Relaxed structures: In7GaAs8

In In7GaAs8, one As atom in 16 (site 4 of 4) was replaced by Si, Ge or Sn. All runs used one cell of 32 atoms, in which the atoms and the lattice relaxed.

In7GaAs8 (P2), relaxed in PBEsol (our DFT code):
{"group": "P2", "cell": {"a": 8.515, "b": 6.054, "c": 9.529, "beta": 116.42}, "sites": [["As", "1b", 0, 0.4949, 0.5], ["As", "1d", 0.5, 0.4953, 0.5], ["As", "2e", 0.1249, 0.0056, 0.2499], ["As", "2e", 0.2614, 0.5144, 0.0001], ["As", "2e", 0.381, 0.9838, 0.7621], ["Ga", "1c", 0.5, 0.7498, 0], ["In", "1a", 0, 0.7518, 0], ["In", "2e", 0.1325, 0.2502, 0.7547], ["In", "2e", 0.25, 0.7498, 0.5003], ["In", "2e", 0.3779, 0.2502, 0.2455]]}

In7GaAs8 (P2), relaxed in r2SCAN (our DFT code):
{"group": "P2", "cell": {"a": 8.553, "b": 6.051, "c": 9.562, "beta": 116.53}, "sites": [["As", "1b", 0, 0.4952, 0.5], ["As", "1d", 0.5, 0.4953, 0.5], ["As", "2e", 0.125, 0.0058, 0.2501], ["As", "2e", 0.2615, 0.5148, 0], ["As", "2e", 0.3812, 0.9841, 0.7624], ["Ga", "1c", 0.5, 0.7497, 0], ["In", "1a", 0, 0.752, 0], ["In", "2e", 0.1324, 0.25, 0.7546], ["In", "2e", 0.2503, 0.7493, 0.5006], ["In", "2e", 0.3778, 0.25, 0.2455]]}

In7GaAs8 (started in P2), relaxed in HSE06 (our DFT code):
{"group": "Cmm2", "cell": {"a": 8.558, "b": 17.11, "c": 6.046}, "sites": [["As", "4c", 0.25, 0.25, 0.5045], ["As", "4d", 0.2391, 0.5, 0.486], ["As", "4e", 0, 0.1251, 0.9946], ["As", "4e", 0, 0.3809, 0.0149], ["Ga", "2b", 0, 0.5, 0.2502], ["In", "2a", 0, 0, 0.248], ["In", "4e", 0, 0.2504, 0.2508], ["In", "8f", 0.2453, 0.3772, 0.75]]}

In7GaAs8 (P2), relaxed in optB88-vdW (CP2K):
{"group": "P2", "cell": {"a": 8.697, "b": 6.174, "c": 9.742, "beta": 116.38}, "sites": [["As", "1b", 0, 0.4941, 0.5], ["As", "1d", 0.5, 0.4946, 0.5], ["As", "2e", 0.1248, 0.005, 0.2497], ["As", "2e", 0.2617, 0.5143, 0.0002], ["As", "2e", 0.3807, 0.9841, 0.7614], ["Ga", "1c", 0.5, 0.7523, 0], ["In", "1a", 0, 0.7514, 0], ["In", "2e", 0.1325, 0.2505, 0.7549], ["In", "2e", 0.2499, 0.7494, 0.5001], ["In", "2e", 0.3777, 0.2505, 0.2455]]}

Si substituting for As (site 4 of 4) in In7GaAs8 (P2), 1 in 16, relaxed in PBEsol (our DFT code):
32
Lattice="-4.2979 -8.5475 0.0011 -8.5282 -0.0331 -6.0251 8.5307 0.0334 -6.0286" pbc="T T T"
In -2.107 -6.496 -10.505
In -2.173 -2.085 -10.547
As -2.142 -4.269 -9.081
As -6.518 -8.549 -8.933
Si -2.058 -8.535 -8.946
Ga -0.075 -8.516 -7.571
In 0.06 -0.014 -7.572
In -4.268 -4.291 -7.53
In -0.014 -4.271 -7.526
In 4.234 -4.231 -7.538
Ga -4.267 -0.024 -7.53
As -8.565 -6.526 -6.125
As -0.011 -6.509 -6.115
As -4.288 -2.052 -6.114
As 4.263 -2 -6.127
As -4.296 -6.432 -5.998
As 4.253 -6.371 -5.988
As -8.529 -2.176 -5.993
As -0.02 -2.122 -5.993
In -6.475 -6.484 -4.524
In -2.116 -6.447 -4.528
In 2.08 -6.426 -4.513
In -6.375 -2.063 -4.474
In -2.197 -2.103 -4.519
In 2.168 -2.084 -4.531
As -6.423 -4.297 -3.061
As -2.161 -4.279 -3.044
As 2.127 -4.249 -3.042
As -2.224 -0.017 -2.91
As 2.23 0.007 -2.929
In -4.289 -8.54 -1.487
In -0.018 -4.268 -1.524

Si substituting for As (site 4 of 4) in In7GaAs8 (P2), 1 in 16, relaxed in r2SCAN (our DFT code):
32
Lattice="-4.2887 -8.5586 0.0053 -8.5516 -0.009 -6.0489 8.5443 0.0203 -6.0386" pbc="T T T"
In -2.184 -2.082 -10.574
In -2.114 -6.506 -10.526
As -2.142 -4.265 -9.102
As -6.521 -8.546 -8.956
Si -2.047 -8.541 -8.965
Ga -0.073 -8.543 -7.584
In -4.274 -4.279 -7.552
In 4.244 -4.246 -7.551
Ga -4.28 -0.004 -7.556
In 0.056 -0.008 -7.595
In -0.012 -4.282 -7.546
As -8.575 -6.518 -6.142
As -0.001 -6.522 -6.127
As -4.296 -2.035 -6.135
As 4.277 -2.009 -6.133
As -4.295 -6.429 -6.013
As 4.273 -6.386 -6
As -8.547 -2.153 -6.017
As -0.017 -2.124 -6.009
In -6.48 -6.48 -4.535
In -2.11 -6.452 -4.537
In 2.093 -6.446 -4.522
In -6.391 -2.051 -4.489
In -2.197 -2.096 -4.533
In 2.173 -2.091 -4.54
As -6.427 -4.287 -3.07
As -2.157 -4.277 -3.05
As 2.137 -4.263 -3.044
As -2.055 -8.551 -2.928
As -2.234 -0.005 -2.921
In -4.287 -8.552 -1.487
In -0.011 -4.28 -1.521

Si substituting for As (site 4 of 4) in In7GaAs8 (P2), 1 in 16, relaxed in HSE06 (our DFT code):
32
Lattice="-4.262 -8.5207 0.0049 -8.5663 0.0247 -6.0552 8.5585 -0.0139 -6.0442" pbc="T T T"
In -2.179 -2.078 -10.583
In -2.101 -6.485 -10.544
As -2.126 -4.253 -9.105
As -6.492 -8.503 -8.967
Si -2.023 -8.513 -8.974
Ga -8.545 -8.502 -7.567
In 0.004 -4.271 -7.553
In 4.265 -4.255 -7.56
In -4.261 -4.249 -7.563
In 0.057 0.001 -7.608
Ga 4.219 -0.01 -7.607
As -8.563 -6.466 -6.137
As 0.023 -6.503 -6.127
As -4.293 -2.016 -6.136
As 4.295 -2.026 -6.127
As -4.28 -6.393 -6.015
As 4.304 -6.388 -6.007
As -8.555 -2.113 -6.019
As -0.007 -2.117 -6.015
In -6.46 -6.428 -4.539
In -2.091 -6.426 -4.547
In 2.12 -6.442 -4.533
In -2.186 -2.079 -4.542
In 2.181 -2.098 -4.547
In -6.392 -2.021 -4.503
As -6.423 -4.243 -3.064
As -2.143 -4.255 -3.049
As 2.157 -4.265 -3.04
As -2.031 -8.522 -2.932
As -2.232 0.008 -2.925
In 0.005 -4.271 -1.521
In -0.002 0.002 -1.5

Si substituting for As (site 4 of 4) in In7GaAs8 (P2), 1 in 16, relaxed in optB88-vdW (CP2K):
32
Lattice="-4.384 -8.7283 0.0018 -8.7058 -0.0297 -6.1553 8.7085 0.031 -6.1592" pbc="T T T"
In -2.214 -2.12 -10.774
In -2.151 -6.637 -10.724
As -2.182 -4.356 -9.279
As -6.658 -8.728 -9.117
Si -2.101 -8.717 -9.147
Ga -8.75 -8.74 -7.66
Ga -0.099 -8.708 -7.735
In -4.354 -4.38 -7.698
In -0.01 -4.362 -7.69
In 4.328 -4.327 -7.703
In 0.068 -0.012 -7.745
As -0.009 -6.651 -6.251
As 4.353 -2.05 -6.257
As -8.742 -6.647 -6.247
As -4.378 -2.098 -6.242
As -4.377 -6.569 -6.132
As 4.346 -6.513 -6.119
As -8.703 -2.213 -6.124
As -0.012 -2.163 -6.126
In -6.6 -6.622 -4.622
In -2.154 -6.584 -4.626
In 2.127 -6.574 -4.614
In -6.506 -2.102 -4.565
In -2.236 -2.143 -4.621
In 2.218 -2.131 -4.624
As -6.552 -4.387 -3.127
As -2.202 -4.367 -3.114
As 2.173 -4.347 -3.111
As -2.282 -0.017 -2.975
As 2.277 0.008 -2.99
In -0.015 -4.353 -1.561
In -4.381 -8.721 -1.525

Ge substituting for As (site 4 of 4) in In7GaAs8 (P2), 1 in 16, relaxed in PBEsol (our DFT code):
32
Lattice="-4.3038 -8.5543 0.0001 -8.5418 -0.0328 -6.0321 8.5423 0.0327 -6.0329" pbc="T T T"
In -2.177 -2.087 -10.554
In -2.11 -6.479 -10.537
As -2.145 -4.27 -9.086
Ge -2.062 -8.542 -8.951
As -6.537 -8.553 -8.947
Ga -0.045 -8.522 -7.559
In 0.031 -0.017 -7.563
In -4.274 -4.293 -7.539
In -0.015 -4.275 -7.533
In 4.237 -4.236 -7.547
Ga -4.278 -0.024 -7.54
As -8.571 -6.53 -6.139
As -0.008 -6.509 -6.112
As -4.291 -2.053 -6.123
As 4.271 -2.007 -6.127
As -4.304 -6.433 -6.002
As 4.253 -6.377 -5.997
As -8.551 -2.18 -6.008
As -0.023 -2.13 -5.991
In -6.485 -6.49 -4.528
In -2.121 -6.455 -4.534
In 2.086 -6.424 -4.512
In -6.39 -2.086 -4.5
In -2.203 -2.111 -4.52
In 2.171 -2.084 -4.536
As -6.435 -4.304 -3.063
As -2.167 -4.288 -3.047
As 2.133 -4.248 -3.042
As -2.219 -0.02 -2.916
As 2.232 0.007 -2.932
In -4.292 -8.547 -1.492
In -0.019 -4.273 -1.533

Ge substituting for As (site 4 of 4) in In7GaAs8 (P2), 1 in 16, relaxed in r2SCAN (our DFT code):
32
Lattice="-4.293 -8.5656 0.0051 -8.5625 -0.0082 -6.056 8.553 0.0201 -6.0427" pbc="T T T"
In -2.118 -6.49 -10.554
In -2.186 -2.084 -10.579
As -2.143 -4.264 -9.107
As -6.536 -8.55 -8.968
Ge -2.048 -8.546 -8.971
Ga -0.047 -8.55 -7.571
In -4.279 -4.282 -7.561
In -0.013 -4.286 -7.552
In 4.246 -4.249 -7.561
Ga -4.289 -0.002 -7.566
In 0.03 -0.009 -7.587
As -8.58 -6.52 -6.155
As 0.002 -6.523 -6.125
As -4.298 -2.035 -6.144
As 4.284 -2.016 -6.132
As -4.302 -6.43 -6.016
As 4.272 -6.39 -6.01
As -8.565 -2.155 -6.031
As -0.019 -2.131 -6.008
In -6.489 -6.486 -4.538
In -2.114 -6.46 -4.542
In 2.098 -6.445 -4.521
In -6.404 -2.072 -4.513
In -2.203 -2.103 -4.534
In 2.175 -2.091 -4.543
As -6.437 -4.294 -3.073
As -2.162 -4.285 -3.054
As 2.142 -4.262 -3.044
As -2.058 -8.558 -2.932
As -2.23 -0.008 -2.926
In -4.288 -8.558 -1.491
In -0.012 -4.284 -1.529

Ge substituting for As (site 4 of 4) in In7GaAs8 (P2), 1 in 16, relaxed in HSE06 (our DFT code):
32
Lattice="-4.265 -8.5319 0.0058 -8.5698 0.024 -6.0649 8.5597 -0.0108 -6.0508" pbc="T T T"
In -2.106 -6.47 -10.577
In -2.179 -2.08 -10.591
As -2.127 -4.255 -9.114
As -6.504 -8.509 -8.982
Ge -2.023 -8.52 -8.983
Ga -8.555 -8.513 -7.576
In -4.263 -4.256 -7.575
In 0.002 -4.276 -7.562
In 4.262 -4.256 -7.573
In 0.029 -0.001 -7.599
Ga 4.248 -0.01 -7.588
As -8.562 -6.471 -6.154
As -4.291 -2.019 -6.151
As 0.024 -6.505 -6.128
As 4.299 -2.034 -6.128
As -4.286 -6.397 -6.018
As 4.298 -6.391 -6.022
As -8.566 -2.116 -6.038
As -0.01 -2.124 -6.017
In -2.093 -6.435 -4.551
In 2.181 -2.098 -4.551
In -6.468 -6.438 -4.541
In 2.122 -6.442 -4.532
In -2.192 -2.086 -4.544
In -6.398 -2.046 -4.531
As -6.428 -4.251 -3.07
As -2.148 -4.263 -3.054
As 2.159 -4.264 -3.043
As -2.033 -8.531 -2.937
As -2.229 0.006 -2.932
In -4.264 -8.528 -1.497
In 0.004 -4.275 -1.53

Ge substituting for As (site 4 of 4) in In7GaAs8 (P2), 1 in 16, relaxed in optB88-vdW (CP2K):
32
Lattice="-4.3938 -8.7408 0.0012 -8.7246 -0.0306 -6.1654 8.725 0.0322 -6.1661" pbc="T T T"
In -2.156 -6.618 -10.766
In -2.219 -2.124 -10.784
As -2.187 -4.358 -9.288
As -6.689 -8.736 -9.136
Ge -2.098 -8.726 -9.146
Ga -8.778 -8.753 -7.676
Ga -0.045 -8.72 -7.707
In -4.364 -4.384 -7.711
In -0.012 -4.37 -7.701
In 4.333 -4.335 -7.718
In 0.026 -0.019 -7.737
As -8.753 -6.653 -6.267
As -4.384 -2.1 -6.255
As 4.365 -2.065 -6.256
As -0.004 -6.651 -6.246
As -4.392 -6.573 -6.14
As 4.346 -6.522 -6.132
As -8.733 -2.219 -6.143
As -0.021 -2.175 -6.127
In -6.617 -6.63 -4.629
In -2.164 -6.597 -4.637
In 2.134 -6.571 -4.611
In -2.248 -2.155 -4.623
In -6.528 -2.131 -4.596
In 2.217 -2.13 -4.634
As -6.569 -4.398 -3.13
As -2.211 -4.38 -3.12
As 2.181 -4.343 -3.113
As -2.273 -0.02 -2.985
As 2.28 0.009 -2.997
In -0.017 -4.358 -1.574
In -4.386 -8.733 -1.532

Sn substituting for As (site 4 of 4) in In7GaAs8 (P2), 1 in 16, relaxed in PBEsol (our DFT code):
32
Lattice="-4.3242 -8.585 -0.0023 -8.5889 -0.0314 -6.0623 8.5845 0.0304 -6.0561" pbc="T T T"
In -2.119 -6.403 -10.679
In -2.181 -2.091 -10.583
As -2.148 -4.273 -9.119
As -6.605 -8.571 -8.995
Sn -2.08 -8.573 -8.985
In -4.29 -4.315 -7.58
In -0.015 -4.292 -7.559
In 4.249 -4.244 -7.592
Ga -4.319 -0.024 -7.582
Ga 0.068 -8.547 -7.512
In -0.091 -0.026 -7.519
As -8.589 -6.542 -6.198
As -4.296 -2.068 -6.168
As 0.018 -6.514 -6.105
As -8.628 -2.2 -6.074
As 4.312 -2.03 -6.131
As -4.343 -6.443 -6.01
As 4.255 -6.391 -6.045
As -0.042 -2.161 -5.984
In -2.136 -6.491 -4.564
In -6.442 -2.189 -4.617
In 2.184 -2.082 -4.562
In -6.53 -6.52 -4.534
In 2.115 -6.421 -4.507
In -2.231 -2.141 -4.519
As -6.478 -4.332 -3.075
As -2.193 -4.327 -3.064
As 2.159 -4.239 -3.051
As -2.199 -0.032 -2.928
As 2.243 0.006 -2.948
In -0.021 -4.291 -1.577
In -4.295 -8.576 -1.505

Sn substituting for As (site 4 of 4) in In7GaAs8 (P2), 1 in 16, relaxed in r2SCAN (our DFT code):
32
Lattice="-4.3152 -8.5994 0.001 -8.6079 -0.0106 -6.0836 8.5991 0.0164 -6.0712" pbc="T T T"
In -2.123 -6.419 -10.699
In -2.182 -2.091 -10.609
As -2.142 -4.273 -9.144
As -6.603 -8.576 -9.019
Sn -2.067 -8.587 -9.013
In -4.289 -4.308 -7.606
In -0.01 -4.305 -7.58
In 4.26 -4.259 -7.613
Ga -4.327 -0.006 -7.608
Ga 0.069 -8.579 -7.531
In -0.086 -0.017 -7.545
As -8.599 -6.539 -6.214
As -4.301 -2.057 -6.192
As 0.027 -6.534 -6.122
As 4.274 -6.407 -6.065
As -8.639 -2.183 -6.093
As 4.329 -2.042 -6.138
As -4.343 -6.443 -6.024
As -0.037 -2.163 -6.004
In -2.129 -6.499 -4.574
In -6.449 -2.179 -4.628
In 2.191 -2.092 -4.571
In -6.532 -6.521 -4.544
In 2.128 -6.445 -4.521
In -2.228 -2.136 -4.535
As -6.485 -4.329 -3.085
As -2.187 -4.327 -3.071
As 2.169 -4.258 -3.057
As 2.248 0.005 -2.955
As -2.209 -0.024 -2.936
In -0.013 -4.304 -1.574
In -4.29 -8.591 -1.506

Sn substituting for As (site 4 of 4) in In7GaAs8 (P2), 1 in 16, relaxed in HSE06 (our DFT code):
32
Lattice="-4.3462 -8.584 -0.0025 -8.6391 -0.0284 -6.0873 8.6236 0.0325 -6.0655" pbc="T T T"
In -2.145 -6.407 -10.719
In -2.208 -2.107 -10.615
As -2.164 -4.284 -9.13
As -6.646 -8.579 -9.023
Sn -2.099 -8.568 -9.001
In -4.321 -4.303 -7.608
In -0.022 -4.292 -7.579
In 4.264 -4.242 -7.61
Ga -4.347 -0.017 -7.617
In -0.1 -0.024 -7.554
Ga 0.053 -8.55 -7.542
As -8.635 -6.539 -6.212
As -4.322 -2.061 -6.179
As 0.015 -6.511 -6.109
As 4.274 -6.386 -6.055
As -8.684 -2.194 -6.099
As 4.331 -2.033 -6.129
As -4.365 -6.436 -6.027
As -0.046 -2.157 -5.997
In -6.492 -2.184 -4.652
In -6.557 -6.502 -4.553
In -2.151 -6.482 -4.579
In 2.186 -2.083 -4.573
In 2.119 -6.429 -4.521
In -2.238 -2.13 -4.534
As -6.513 -4.313 -3.076
As -2.204 -4.318 -3.065
As 2.168 -4.245 -3.051
As -2.097 -8.574 -2.957
As -2.206 -0.017 -2.937
In -0.022 -4.294 -1.58
In -4.322 -8.575 -1.518

Sn substituting for As (site 4 of 4) in In7GaAs8 (P2), 1 in 16, relaxed in optB88-vdW (CP2K):
32
Lattice="-4.3963 -8.7693 0.0011 -8.7625 -0.0145 -6.2116 8.7505 0.022 -6.1946" pbc="T T T"
In -2.165 -6.552 -10.931
In -2.216 -2.138 -10.827
As -2.185 -4.367 -9.337
Sn -2.089 -8.751 -9.193
As -6.718 -8.747 -9.215
Ga -8.797 -8.772 -7.751
In -4.372 -4.398 -7.766
In -0.012 -4.383 -7.745
In -0.087 -0.018 -7.702
Ga 0.058 -8.749 -7.609
As -8.751 -6.658 -6.348
As -4.379 -2.102 -6.322
As -4.425 -6.575 -6.155
As 0.025 -6.64 -6.232
As 4.347 -6.536 -6.199
As -8.797 -2.223 -6.233
As 4.403 -2.105 -6.249
As -0.042 -2.2 -6.134
In -2.177 -6.625 -4.665
In -6.57 -2.215 -4.733
In 2.221 -2.131 -4.661
In -6.656 -6.656 -4.636
In 2.173 -6.567 -4.61
In -2.275 -2.172 -4.629
As -6.602 -4.409 -3.162
As -2.23 -4.408 -3.142
As 2.207 -4.338 -3.122
As -2.108 -8.762 -3.019
As -2.278 -0.025 -2.991
In -4.382 -8.761 -1.554
In -4.42 -4.368 -1.585
In -0.016 -4.382 -1.618
